Relaxed structures: Mg2CdHgTe4

One point defect at a time was put into Mg2CdHgTe4: Mg vacancy (site 1 of 2); Mg vacancy (site 2 of 2); Te-on-Hg antisite. The perfect cell has 32 atoms. Its lattice was held, and the atoms relaxed.

Mg2CdHgTe4 (Pm), relaxed in r2SCAN (VASP):
{"group": "Pm", "cell": {"a": 7.521, "b": 4.612, "c": 7.978, "beta": 90.0}, "sites": [["Cd", "1b", 0.497, 0.5, 0.6673], ["Hg", "1a", 0.4978, 0, 0.1668], ["Mg", "1a", 0.0031, 0, 0.833], ["Mg", "1b", 0.0041, 0.5, 0.3332], ["Te", "1a", 0.1184, 0, 0.1664], ["Te", "1a", 0.6298, 0, 0.8322], ["Te", "1b", 0.1194, 0.5, 0.6668], ["Te", "1b", 0.6304, 0.5, 0.3344]]}

Mg2CdHgTe4 (Pm), relaxed in PBEsol (VASP):
{"group": "Pm", "cell": {"a": 7.465, "b": 4.585, "c": 7.93, "beta": 90.0}, "sites": [["Cd", "1b", 0.4976, 0.5, 0.3328], ["Hg", "1a", 0.4987, 0, 0.8333], ["Mg", "1a", 0.0028, 0, 0.167], ["Mg", "1b", 0.0039, 0.5, 0.6668], ["Te", "1a", 0.12, 0, 0.8335], ["Te", "1a", 0.6278, 0, 0.1679], ["Te", "1b", 0.1208, 0.5, 0.3331], ["Te", "1b", 0.6284, 0.5, 0.6657]]}

A neutral Mg vacancy (site 1 of 2) in Mg2CdHgTe4 (Pm), 32-atom cell, spin-polarized, relaxed in r2SCAN (VASP):
31
Lattice="-7.5208 0 -7.9777 7.5208 0 -7.9777 7.5208 -9.2241 0" pbc="T T T"
Mg 7.471 -9.21 -14.665
Te 2.779 -4.63 -14.638
Te 6.583 -6.918 -13.279
Cd 3.761 -2.311 -13.302
Cd 3.733 -6.918 -13.205
Te 2.491 -6.918 -10.639
Mg 7.491 -6.918 -10.63
Te 10.317 -6.918 -10.634
Mg -0.053 -2.34 -10.622
Te 2.794 -2.3 -10.613
Hg 3.762 -9.082 -9.39
Hg 3.762 -4.754 -9.39
Te -0.802 -4.732 -9.382
Hg 11.473 -9.216 -9.307
Te 6.606 -4.611 -9.292
Te -0.914 -0.001 -9.292
Te 2.786 -9.211 -6.655
Te 10.3 -9.206 -6.66
Mg -0.049 -4.626 -6.687
Te 2.786 -4.625 -6.655
Mg 7.45 -9.166 -6.598
Mg 7.45 -4.67 -6.598
Cd 3.88 -6.918 -5.332
Te -0.909 -2.315 -5.327
Cd 3.761 -2.301 -5.324
Te 6.612 -2.297 -5.327
Te 6.667 -6.918 -5.169
Mg -0.053 -2.272 -2.645
Te 2.794 -2.312 -2.636
Te 6.719 -9.104 -1.404
Hg 3.952 -4.62 -1.33

A neutral Mg vacancy (site 1 of 2) in Mg2CdHgTe4 (Pm), 32-atom cell, spin-polarized, relaxed in PBEsol (VASP) (doubtful):
31
Lattice="-7.4647 0 -7.9296 7.4647 0 -7.9296 7.4647 -9.17 0" pbc="T T T"
Mg 7.405 -9.154 -14.61
Te 2.772 -4.607 -14.559
Te 6.517 -6.878 -13.211
Cd 3.722 -2.302 -13.22
Cd 3.693 -6.878 -13.108
Te 2.424 -6.878 -10.577
Mg 7.437 -6.878 -10.576
Te 10.257 -6.878 -10.568
Mg -0.063 -2.348 -10.543
Te 2.786 -2.278 -10.54
Te -0.767 -4.801 -9.385
Hg 3.717 -9.026 -9.34
Hg 3.717 -4.729 -9.34
Hg 11.415 -9.161 -9.246
Te 6.539 -4.585 -9.228
Te -0.926 0 -9.228
Mg -0.06 -4.601 -6.681
Te 2.781 -9.148 -6.613
Te 10.237 -9.148 -6.629
Te 2.781 -4.607 -6.613
Mg 7.388 -9.096 -6.539
Mg 7.388 -4.659 -6.539
Cd 3.867 -6.878 -5.291
Te -0.914 -2.307 -5.297
Cd 3.722 -2.283 -5.29
Te 6.551 -2.278 -5.297
Te 6.635 -6.878 -5.04
Te 2.786 -2.307 -2.61
Mg -0.063 -2.237 -2.613
Te 6.698 -8.954 -1.456
Hg 3.95 -4.594 -1.317

A neutral Mg vacancy (site 2 of 2) in Mg2CdHgTe4 (Pm), 32-atom cell, spin-polarized, relaxed in r2SCAN (VASP):
31
Lattice="-7.5208 0 -7.9777 7.5208 0 -7.9777 7.5208 -9.2241 0" pbc="T T T"
Te 2.792 -4.612 -14.606
Mg -0.017 0 -14.623
Cd 3.754 -7.011 -13.347
Te 6.6 -6.925 -13.286
Cd 3.883 -2.287 -13.32
Te 10.312 -6.961 -10.657
Te 2.792 -2.263 -10.657
Mg 7.459 -6.975 -10.601
Te 2.779 -6.933 -10.642
Mg -0.062 -2.249 -10.601
Hg -3.555 0 -9.362
Te -0.901 -4.615 -9.318
Hg 3.758 -4.59 -9.321
Te 6.62 -4.609 -9.318
Te -0.802 0 -9.117
Hg 3.769 0 -9.114
Te -4.721 0 -6.681
Mg -0.052 -4.578 -6.627
Te 2.792 -4.612 -6.628
Mg 7.469 -4.646 -6.627
Te 2.515 0 -6.62
Te 6.677 -7.012 -5.39
Te -0.844 -2.212 -5.39
Cd 3.754 -2.213 -5.369
Cd 3.883 -6.938 -5.342
Te 6.6 -2.299 -5.308
Mg 7.455 -6.923 -2.719
Mg -0.066 -2.301 -2.719
Te 2.779 -2.291 -2.665
Hg 3.758 -4.634 -1.343
Te -0.908 0 -1.324

A neutral Mg vacancy (site 2 of 2) in Mg2CdHgTe4 (Pm), 32-atom cell, spin-polarized, relaxed in PBEsol (VASP):
31
Lattice="-7.4647 0 -7.9296 7.4647 0 -7.9296 7.4647 -9.17 0" pbc="T T T"
Te 2.78 -4.578 -14.509
Mg -0.017 0 -14.543
Cd 3.706 -6.987 -13.281
Te 6.529 -6.889 -13.195
Cd 3.896 -2.279 -13.232
Te 2.773 -6.905 -10.577
Te 10.25 -6.921 -10.596
Te 2.785 -2.249 -10.596
Mg 7.395 -6.952 -10.516
Mg -0.07 -2.218 -10.516
Te -0.907 -4.591 -9.258
Hg 3.718 -4.566 -9.26
Te 6.558 -4.579 -9.258
Hg -3.525 0 -9.278
Hg 3.745 0 -9.061
Te -0.786 0 -8.965
Te 2.78 -4.592 -6.579
Mg 7.395 -4.64 -6.562
Mg -0.07 -4.53 -6.562
Te -4.666 0 -6.626
Te 2.444 0 -6.601
Te 6.662 -7.076 -5.425
Cd 3.706 -2.183 -5.351
Te -0.802 -2.094 -5.425
Cd 3.896 -6.891 -5.303
Te 6.529 -2.281 -5.266
Mg 7.386 -6.877 -2.744
Mg -0.079 -2.293 -2.744
Te 2.773 -2.265 -2.648
Hg 3.718 -4.604 -1.331
Te -0.905 0 -1.334

A neutral Te-on-Hg antisite in Mg2CdHgTe4 (Pm), 32-atom cell, relaxed in r2SCAN (VASP):
32
Lattice="-7.5208 0 -7.9777 7.5208 0 -7.9777 7.5208 -9.2241 0" pbc="T T T"
Mg 0.016 0 -14.746
Te 2.803 -4.612 -14.612
Cd 3.85 -2.29 -13.358
Cd 3.874 -6.851 -13.271
Te 6.674 -6.944 -13.331
Te 2.815 -6.899 -10.652
Mg 7.454 -6.915 -10.657
Te 10.246 -6.681 -10.747
Te 2.725 -2.543 -10.747
Mg -0.067 -2.309 -10.657
Te -0.817 -4.635 -9.311
Te 6.703 -4.59 -9.311
Hg -3.731 0 -9.327
Te -0.92 0 -9.305
Te 2.885 0 -9.32
Hg 3.911 -4.729 -9.224
Mg -0.004 -4.621 -6.645
Te 2.803 -4.612 -6.634
Mg 7.516 -4.604 -6.645
Te -4.706 0 -6.635
Mg -0.092 0 -6.619
Te 2.699 0 -6.362
Cd 3.85 -6.934 -5.38
Te 6.674 -2.28 -5.354
Te 6.657 -6.889 -5.305
Cd 3.874 -2.373 -5.293
Te -0.863 -2.335 -5.305
Te 2.815 -2.325 -2.674
Mg 7.531 -7 -2.629
Mg 0.01 -2.224 -2.629
Te -0.848 0 -1.355
Hg 3.911 -4.496 -1.246

A neutral Te-on-Hg antisite in Mg2CdHgTe4 (Pm), 32-atom cell, relaxed in PBEsol (VASP):
32
Lattice="-7.4647 0 -7.9296 7.4647 0 -7.9296 7.4647 -9.17 0" pbc="T T T"
Mg 0.01 0 -14.684
Te 2.798 -4.578 -14.517
Te 6.622 -6.911 -13.255
Cd 3.823 -2.267 -13.278
Cd 3.847 -6.807 -13.19
Te 10.186 -6.632 -10.686
Te 2.721 -2.538 -10.686
Te 2.808 -6.861 -10.587
Mg 7.404 -6.874 -10.593
Mg -0.061 -2.296 -10.593
Te -0.813 -4.613 -9.258
Te 6.652 -4.557 -9.258
Hg -3.689 0 -9.273
Te 2.835 0 -9.26
Hg 3.879 -4.694 -9.167
Te -0.905 0 -9.249
Mg -0.004 -4.593 -6.602
Te 2.798 -4.592 -6.587
Mg 7.461 -4.577 -6.602
Te -4.664 0 -6.607
Mg -0.088 0 -6.579
Te 2.693 0 -6.314
Cd 3.823 -6.903 -5.348
Te 6.605 -6.851 -5.266
Cd 3.847 -2.363 -5.261
Te -0.86 -2.319 -5.266
Te 6.622 -2.259 -5.325
Te 2.808 -2.309 -2.658
Mg 7.477 -6.977 -2.604
Mg 0.013 -2.193 -2.604
Te -0.952 0 -1.352
Hg 3.879 -4.476 -1.237
